Relaxed structures: TiMnIrGe

In TiMnIrGe, every Ti atom was replaced by Zr or Hf. Each began in the structure of TiMnIrGe, and the atoms and the lattice relaxed within its symmetry.

TiMnIrGe (F-43m), relaxed in LDA (Quantum ESPRESSO):
{"group": "F-43m", "cell": {"a": 5.893}, "sites": [["Ge", "4b", 0, 0, 0.5], ["Ir", "4d", 0.25, 0.25, 0.75], ["Mn", "4c", 0.25, 0.25, 0.25], ["Ti", "4a", 0, 0, 0]]}

TiMnIrGe (F-43m), relaxed in vdW-DF3-opt1 (Quantum ESPRESSO):
{"group": "F-43m", "cell": {"a": 5.955}, "sites": [["Ge", "4b", 0, 0, 0.5], ["Ir", "4d", 0.25, 0.25, 0.75], ["Mn", "4c", 0.25, 0.25, 0.25], ["Ti", "4a", 0, 0, 0]]}

TiMnIrGe (F-43m), relaxed in MS2 (GPAW):
{"group": "F-43m", "cell": {"a": 5.962}, "sites": [["Ge", "4b", 0, 0, 0.5], ["Ir", "4d", 0.25, 0.25, 0.75], ["Mn", "4c", 0.25, 0.25, 0.25], ["Ti", "4a", 0, 0, 0]]}

TiMnIrGe (F-43m), relaxed in HSE06 (our DFT code):
{"group": "F-43m", "cell": {"a": 5.959}, "sites": [["Ge", "4b", 0, 0, 0.5], ["Ir", "4d", 0.25, 0.25, 0.75], ["Mn", "4c", 0.25, 0.25, 0.25], ["Ti", "4a", 0, 0, 0]]}

TiMnIrGe (F-43m), relaxed in HISS (our DFT code):
{"group": "F-43m", "cell": {"a": 5.942}, "sites": [["Ge", "4b", 0, 0, 0.5], ["Ir", "4d", 0.25, 0.25, 0.75], ["Mn", "4c", 0.25, 0.25, 0.25], ["Ti", "4a", 0, 0, 0]]}

ZrMnIrGe (F-43m), relaxed in PBEsol (our DFT code):
{"group": "F-43m", "cell": {"a": 6.155}, "sites": [["Ge", "4b", 0, 0, 0.5], ["Ir", "4d", 0.25, 0.25, 0.75], ["Mn", "4c", 0.25, 0.25, 0.25], ["Zr", "4a", 0, 0, 0]]}

ZrMnIrGe (F-43m), relaxed in LDA (Quantum ESPRESSO):
{"group": "F-43m", "cell": {"a": 6.109}, "sites": [["Ge", "4b", 0, 0, 0.5], ["Ir", "4d", 0.25, 0.25, 0.75], ["Mn", "4c", 0.25, 0.25, 0.25], ["Zr", "4a", 0, 0, 0]]}

ZrMnIrGe (F-43m), relaxed in MS2 (GPAW):
{"group": "F-43m", "cell": {"a": 6.174}, "sites": [["Ge", "4b", 0, 0, 0.5], ["Ir", "4d", 0.25, 0.25, 0.75], ["Mn", "4c", 0.25, 0.25, 0.25], ["Zr", "4a", 0, 0, 0]]}

ZrMnIrGe (F-43m), relaxed in HISS (our DFT code):
{"group": "F-43m", "cell": {"a": 6.175}, "sites": [["Ge", "4b", 0, 0, 0.5], ["Ir", "4d", 0.25, 0.25, 0.75], ["Mn", "4c", 0.25, 0.25, 0.25], ["Zr", "4a", 0, 0, 0]]}

HfMnIrGe (F-43m), relaxed in PBEsol (our DFT code):
{"group": "F-43m", "cell": {"a": 6.13}, "sites": [["Ge", "4b", 0, 0, 0.5], ["Hf", "4a", 0, 0, 0], ["Ir", "4d", 0.25, 0.25, 0.75], ["Mn", "4c", 0.25, 0.25, 0.25]]}

HfMnIrGe (F-43m), relaxed in LDA (Quantum ESPRESSO):
{"group": "F-43m", "cell": {"a": 6.087}, "sites": [["Ge", "4b", 0, 0, 0.5], ["Hf", "4a", 0, 0, 0], ["Ir", "4d", 0.25, 0.25, 0.75], ["Mn", "4c", 0.25, 0.25, 0.25]]}

HfMnIrGe (F-43m), relaxed in vdW-DF3-opt1 (Quantum ESPRESSO):
{"group": "F-43m", "cell": {"a": 6.149}, "sites": [["Ge", "4b", 0, 0, 0.5], ["Hf", "4a", 0, 0, 0], ["Ir", "4d", 0.25, 0.25, 0.75], ["Mn", "4c", 0.25, 0.25, 0.25]]}

HfMnIrGe (F-43m), relaxed in MS2 (GPAW):
{"group": "F-43m", "cell": {"a": 6.14}, "sites": [["Ge", "4b", 0, 0, 0.5], ["Hf", "4a", 0, 0, 0], ["Ir", "4d", 0.25, 0.25, 0.75], ["Mn", "4c", 0.25, 0.25, 0.25]]}

HfMnIrGe (F-43m), relaxed in HSE06 (our DFT code):
{"group": "F-43m", "cell": {"a": 6.163}, "sites": [["Ge", "4b", 0, 0, 0.5], ["Hf", "4a", 0, 0, 0], ["Ir", "4d", 0.25, 0.25, 0.75], ["Mn", "4c", 0.25, 0.25, 0.25]]}

HfMnIrGe (F-43m), relaxed in HISS (our DFT code):
{"group": "F-43m", "cell": {"a": 6.149}, "sites": [["Ge", "4b", 0, 0, 0.5], ["Hf", "4a", 0, 0, 0], ["Ir", "4d", 0.25, 0.25, 0.75], ["Mn", "4c", 0.25, 0.25, 0.25]]}

HfMnIrGe (F-43m), held on the lattice of TiMnIrGe, spin-polarized, relaxed in r2SCAN (our DFT code):
{"group": "F-43m", "cell": {"a": 5.969}, "sites": [["Ge", "4b", 0, 0, 0.5], ["Hf", "4a", 0, 0, 0], ["Ir", "4d", 0.25, 0.25, 0.75], ["Mn", "4c", 0.25, 0.25, 0.25]]}

HfMnIrGe (F-43m), held on the lattice of TiMnIrGe, spin-polarized, relaxed in PBEsol (our DFT code):
{"group": "F-43m", "cell": {"a": 5.94}, "sites": [["Ge", "4b", 0, 0, 0.5], ["Hf", "4a", 0, 0, 0], ["Ir", "4d", 0.25, 0.25, 0.75], ["Mn", "4c", 0.25, 0.25, 0.25]]}

HfMnIrGe (F-43m), held on the lattice of TiMnIrGe, spin-polarized, relaxed in LDA (Quantum ESPRESSO):
{"group": "F-43m", "cell": {"a": 5.893}, "sites": [["Ge", "4b", 0, 0, 0.5], ["Hf", "4a", 0, 0, 0], ["Ir", "4d", 0.25, 0.25, 0.75], ["Mn", "4c", 0.25, 0.25, 0.25]]}

HfMnIrGe (F-43m), held on the lattice of TiMnIrGe, spin-polarized, relaxed in MS2 (GPAW):
{"group": "F-43m", "cell": {"a": 5.962}, "sites": [["Ge", "4b", 0, 0, 0.5], ["Hf", "4a", 0, 0, 0], ["Ir", "4d", 0.25, 0.25, 0.75], ["Mn", "4c", 0.25, 0.25, 0.25]]}
